Relaxed structures: VB2

One point defect at a time was put into VB2: B vacancy; C interstitial; N interstitial. The perfect cell has 24 atoms. Its lattice was held, and the atoms relaxed.

A neutral B vacancy in VB2 (P6/mmm), 24-atom cell, relaxed in PBEsol (VASP):
{"group": "P-6m2", "cell": {"a": 5.965, "c": 5.978}, "sites": [["B", "1b", 0, 0, 0.5], ["B", "1e", "2/3", "1/3", 0], ["B", "1f", "2/3", "1/3", 0.5], ["B", "3j", 0.0009, 0.5004, 0], ["B", "3j", 0.1619, 0.3239, 0], ["B", "3k", 0.0006, 0.5003, 0.5], ["B", "3k", 0.1665, 0.3329, 0.5], ["V", "2h", "1/3", "2/3", 0.2483], ["V", "6n", 0.3327, 0.1664, 0.2493]]}

A neutral C interstitial in VB2 (P6/mmm), 24-atom cell, relaxed in r2SCAN (VASP):
{"group": "P-6m2", "cell": {"a": 5.974, "c": 6.036}, "sites": [["B", "2g", 0, 0, 0.2506], ["B", "2i", "2/3", "1/3", 0.2661], ["B", "6n", 0.1718, 0.3436, 0.2609], ["B", "6n", 0.5004, 0.0007, 0.2528], ["C", "1a", 0, 0, 0], ["V", "1c", "1/3", "2/3", 0], ["V", "1d", "1/3", "2/3", 0.5], ["V", "3j", 0.3709, 0.1854, 0], ["V", "3k", 0.3191, 0.1596, 0.5]]}

A neutral C interstitial in VB2 (P6/mmm), 24-atom cell, relaxed in PBEsol (VASP):
{"group": "P-6m2", "cell": {"a": 5.965, "c": 5.978}, "sites": [["B", "2g", 0, 0, 0.253], ["B", "2i", "2/3", "1/3", 0.2658], ["B", "6n", 0.1715, 0.3429, 0.2596], ["B", "6n", 0.5004, 0.0007, 0.253], ["C", "1a", 0, 0, 0], ["V", "1c", "1/3", "2/3", 0], ["V", "1d", "1/3", "2/3", 0.5], ["V", "3j", 0.3703, 0.1852, 0], ["V", "3k", 0.3205, 0.1602, 0.5]]}

A neutral N interstitial in VB2 (P6/mmm), 24-atom cell, relaxed in PBEsol (VASP):
{"group": "P-6m2", "cell": {"a": 5.965, "c": 5.978}, "sites": [["B", "2g", 0, 0, 0.2482], ["B", "2i", "2/3", "1/3", 0.2622], ["B", "6n", 0.1724, 0.3448, 0.2627], ["B", "6n", 0.5003, 0.0005, 0.253], ["N", "1a", 0, 0, 0], ["V", "1c", "1/3", "2/3", 0], ["V", "1d", "1/3", "2/3", 0.5], ["V", "3j", 0.3677, 0.1839, 0], ["V", "3k", 0.3214, 0.1607, 0.5]]}
